Sn3Ge5Se7Te (Pm)

The starting structure is that of GeSe (Pnma), with 1/8 of the Se replaced by Te and 3/8 of the Ge replaced by Sn in one ordered arrangement.

The geometry is from rev-vdW-DF2 (VASP, 500 eV cutoff) under symmetry constraints. Single-point runs followed with the hybrid HSE06@PBE (GPAW).

Computing times, on virtual CPUs of a shared server
Method | k-points | One run
rev-vdW-DF2 (VASP) | 3×7×2 | not given
MS2 (GPAW) | 3×7×2 | 5.8 min on 8 CPUs
HSE06@PBE (GPAW) | 2×4×1 | 98 s on 4 CPUs
One run is the wall time to compute the 16-atom cell from scratch, at fixed geometry with those k-points, plus any analysis of its bands, orbitals and charges, which differs between methods.

The HSE06@PBE k-mesh misses a band edge, which was reached by a step of 0.15 eV along the rev-vdW-DF2 bands. Spin-orbit coupling is left out of the properties listed below, though the crystal holds Te.

The crystal is monoclinic (Pm). Its primitive cell in POSCAR format:
Sn3Ge5Se7Te
1.0
8.8986 0 -0.0002
0 -4.0423 0
0.0594 0 -11.3851
Ge Se Sn Te
5 7 3 1
Direct
0.0713 0.5 0.1178
0.4484 0 0.8665
0.197 0.5 0.6356
0.5534 0.5 0.1255
0.7813 0 0.3644
0.2552 0.5 0.8558
0.2586 0 0.139
0.0063 0 0.6508
0.5156 0.5 0.3508
0.7333 0.5 0.8599
0.7453 0 0.142
0.4857 0 0.6419
0.3033 0 0.3844
0.946 0 0.8926
0.7028 0.5 0.6172
0.9964 0.5 0.3557

Sn has 3 Se at 2.78 to 2.82 Å.

Property | rev-vdW-DF2 | HSE06@PBE
Band gap (eV) | 0.54 | 1.00
Formation energy (eV/atom) | −0.298 | n/a
Volume per atom (Å³) | 25.60 | n/a
Harmonic-mean electron mass (m_e) | 0.225 | n/a
Harmonic-mean hole mass (m_e) | 0.36 | n/a

In rev-vdW-DF2 the gap is nearly direct; the conduction edge is mainly Ge p and Sn p.

The polar vibrations of monochalcogenides of Ge, Sn or Pb are sensitive to the pseudopotential, the basis and, with a narrow gap or none, the k-mesh. Under one functional, two programs can differ on them by tens of cm⁻¹, and even on whether the cell is stable, so a difference between methods needn't come from the functional. At 0 K, local-orbital LDA in the program CP2K finds no imaginary vibration at the zone centre.